Relaxed structures: SnGeSSe

In SnGeSSe, every Ge atom was replaced by Cd or Pb. Each began in the structure of SnGeSSe, and the atoms and the lattice relaxed within its symmetry.

SnCdSSe (Pm), held on the lattice of SnGeSSe, relaxed in rev-vdW-DF2 (VASP):
{"group": "Pm", "cell": {"a": 4.421, "b": 3.938, "c": 11.111, "beta": 90.15}, "sites": [["Cd", "1a", 0.6616, 0, 0.1279], ["Cd", "1b", 0.2348, 0.5, 0.3717], ["S", "1b", 0.2638, 0.5, 0.1321], ["S", "1b", 0.3027, 0.5, 0.6099], ["Se", "1a", 0.7808, 0, 0.3633], ["Se", "1a", 0.7856, 0, 0.8899], ["Sn", "1a", 0.7244, 0, 0.6172], ["Sn", "1b", 0.2463, 0.5, 0.888]]}
